Relaxed structures: MgSc2Sn

In MgSc2Sn, every Sc atom was replaced by Ti, Zr or Hf. Each began in the structure of MgSc2Sn, and the atoms and the lattice relaxed within its symmetry.

MgSc2Sn (P4/mmm), relaxed in LDA (GPAW):
{"group": "P4/mmm", "cell": {"a": 4.432, "c": 4.211}, "sites": [["Mg", "1a", 0, 0, 0], ["Sc", "2e", 0, 0.5, 0.5], ["Sn", "1c", 0.5, 0.5, 0]]}

MgSc2Sn (P4/mmm), relaxed in revTPSS (VASP):
{"group": "P4/mmm", "cell": {"a": 4.519, "c": 4.278}, "sites": [["Mg", "1a", 0, 0, 0], ["Sc", "2e", 0, 0.5, 0.5], ["Sn", "1c", 0.5, 0.5, 0]]}

MgSc2Sn (P4/mmm), relaxed in OFR2 (VASP):
{"group": "P4/mmm", "cell": {"a": 4.512, "c": 4.274}, "sites": [["Mg", "1a", 0, 0, 0], ["Sc", "2e", 0, 0.5, 0.5], ["Sn", "1c", 0.5, 0.5, 0]]}

MgSc2Sn (P4/mmm), relaxed in vdW-DF-C09 (SIESTA):
{"group": "P4/mmm", "cell": {"a": 4.497, "c": 4.294}, "sites": [["Mg", "1a", 0, 0, 0], ["Sc", "2e", 0, 0.5, 0.5], ["Sn", "1c", 0.5, 0.5, 0]]}

MgTi2Sn (P4/mmm), relaxed in LDA (GPAW):
{"group": "P4/mmm", "cell": {"a": 4.055, "c": 4.256}, "sites": [["Mg", "1a", 0, 0, 0], ["Sn", "1c", 0.5, 0.5, 0], ["Ti", "2e", 0, 0.5, 0.5]]}

MgTi2Sn (P4/mmm), relaxed in revTPSS (VASP):
{"group": "P4/mmm", "cell": {"a": 4.12, "c": 4.305}, "sites": [["Mg", "1a", 0, 0, 0], ["Sn", "1c", 0.5, 0.5, 0], ["Ti", "2e", 0, 0.5, 0.5]]}

MgTi2Sn (P4/mmm), relaxed in OFR2 (VASP):
{"group": "P4/mmm", "cell": {"a": 4.116, "c": 4.317}, "sites": [["Mg", "1a", 0, 0, 0], ["Sn", "1c", 0.5, 0.5, 0], ["Ti", "2e", 0, 0.5, 0.5]]}

MgTi2Sn (P4/mmm), relaxed in vdW-DF-C09 (SIESTA):
{"group": "P4/mmm", "cell": {"a": 4.123, "c": 4.321}, "sites": [["Mg", "1a", 0, 0, 0], ["Sn", "1c", 0.5, 0.5, 0], ["Ti", "2e", 0, 0.5, 0.5]]}

MgZr2Sn (P4/mmm), relaxed in PBEsol (VASP):
{"group": "P4/mmm", "cell": {"a": 4.33, "c": 4.499}, "sites": [["Mg", "1a", 0, 0, 0], ["Sn", "1c", 0.5, 0.5, 0], ["Zr", "2e", 0, 0.5, 0.5]]}

MgZr2Sn (P4/mmm), relaxed in LDA (GPAW):
{"group": "P4/mmm", "cell": {"a": 4.277, "c": 4.449}, "sites": [["Mg", "1a", 0, 0, 0], ["Sn", "1c", 0.5, 0.5, 0], ["Zr", "2e", 0, 0.5, 0.5]]}

MgZr2Sn (P4/mmm), relaxed in revTPSS (VASP):
{"group": "P4/mmm", "cell": {"a": 4.357, "c": 4.494}, "sites": [["Mg", "1a", 0, 0, 0], ["Sn", "1c", 0.5, 0.5, 0], ["Zr", "2e", 0, 0.5, 0.5]]}

MgZr2Sn (P4/mmm), relaxed in OFR2 (VASP):
{"group": "P4/mmm", "cell": {"a": 4.341, "c": 4.513}, "sites": [["Mg", "1a", 0, 0, 0], ["Sn", "1c", 0.5, 0.5, 0], ["Zr", "2e", 0, 0.5, 0.5]]}

MgZr2Sn (P4/mmm), relaxed in vdW-DF-C09 (SIESTA):
{"group": "P4/mmm", "cell": {"a": 4.331, "c": 4.53}, "sites": [["Mg", "1a", 0, 0, 0], ["Sn", "1c", 0.5, 0.5, 0], ["Zr", "2e", 0, 0.5, 0.5]]}

MgHf2Sn (P4/mmm), relaxed in r2SCAN (VASP):
{"group": "P4/mmm", "cell": {"a": 4.314, "c": 4.526}, "sites": [["Hf", "2e", 0, 0.5, 0.5], ["Mg", "1a", 0, 0, 0], ["Sn", "1c", 0.5, 0.5, 0]]}

MgHf2Sn (P4/mmm), relaxed in PBEsol (VASP):
{"group": "P4/mmm", "cell": {"a": 4.282, "c": 4.498}, "sites": [["Hf", "2e", 0, 0.5, 0.5], ["Mg", "1a", 0, 0, 0], ["Sn", "1c", 0.5, 0.5, 0]]}

MgHf2Sn (P4/mmm), relaxed in LDA (GPAW):
{"group": "P4/mmm", "cell": {"a": 4.237, "c": 4.448}, "sites": [["Hf", "2e", 0, 0.5, 0.5], ["Mg", "1a", 0, 0, 0], ["Sn", "1c", 0.5, 0.5, 0]]}

MgHf2Sn (P4/mmm), relaxed in revTPSS (VASP):
{"group": "P4/mmm", "cell": {"a": 4.296, "c": 4.494}, "sites": [["Hf", "2e", 0, 0.5, 0.5], ["Mg", "1a", 0, 0, 0], ["Sn", "1c", 0.5, 0.5, 0]]}

MgHf2Sn (P4/mmm), relaxed in OFR2 (VASP):
{"group": "P4/mmm", "cell": {"a": 4.285, "c": 4.5}, "sites": [["Hf", "2e", 0, 0.5, 0.5], ["Mg", "1a", 0, 0, 0], ["Sn", "1c", 0.5, 0.5, 0]]}

MgHf2Sn (P4/mmm), relaxed in HSE12s (VASP):
{"group": "P4/mmm", "cell": {"a": 4.333, "c": 4.469}, "sites": [["Hf", "2e", 0, 0.5, 0.5], ["Mg", "1a", 0, 0, 0], ["Sn", "1c", 0.5, 0.5, 0]]}

MgHf2Sn (P4/mmm), relaxed in vdW-DF-C09 (SIESTA):
{"group": "P4/mmm", "cell": {"a": 4.29, "c": 4.524}, "sites": [["Hf", "2e", 0, 0.5, 0.5], ["Mg", "1a", 0, 0, 0], ["Sn", "1c", 0.5, 0.5, 0]]}

MgTi2Sn (P4/mmm), held on the lattice of MgSc2Sn, spin-polarized, relaxed in r2SCAN (VASP):
{"group": "P4/mmm", "cell": {"a": 4.54, "c": 4.315}, "sites": [["Mg", "1a", 0, 0, 0], ["Sn", "1c", 0.5, 0.5, 0], ["Ti", "2e", 0, 0.5, 0.5]]}

MgTi2Sn (P4/mmm), held on the lattice of MgSc2Sn, spin-polarized, relaxed in PBEsol (VASP):
{"group": "P4/mmm", "cell": {"a": 4.496, "c": 4.27}, "sites": [["Mg", "1a", 0, 0, 0], ["Sn", "1c", 0.5, 0.5, 0], ["Ti", "2e", 0, 0.5, 0.5]]}

MgTi2Sn (P4/mmm), held on the lattice of MgSc2Sn, spin-polarized, relaxed in LDA (GPAW):
{"group": "P4/mmm", "cell": {"a": 4.432, "c": 4.212}, "sites": [["Mg", "1a", 0, 0, 0], ["Sn", "1c", 0.5, 0.5, 0], ["Ti", "2e", 0, 0.5, 0.5]]}

MgTi2Sn (P4/mmm), held on the lattice of MgSc2Sn, spin-polarized, relaxed in revTPSS (VASP) (doubtful):
{"group": "P4/mmm", "cell": {"a": 4.518, "c": 4.278}, "sites": [["Mg", "1a", 0, 0, 0], ["Sn", "1c", 0.5, 0.5, 0], ["Ti", "2e", 0, 0.5, 0.5]]}

MgTi2Sn (P4/mmm), held on the lattice of MgSc2Sn, spin-polarized, relaxed in vdW-DF-C09 (SIESTA):
{"group": "P4/mmm", "cell": {"a": 4.498, "c": 4.294}, "sites": [["Mg", "1a", 0, 0, 0], ["Sn", "1c", 0.5, 0.5, 0], ["Ti", "2e", 0, 0.5, 0.5]]}
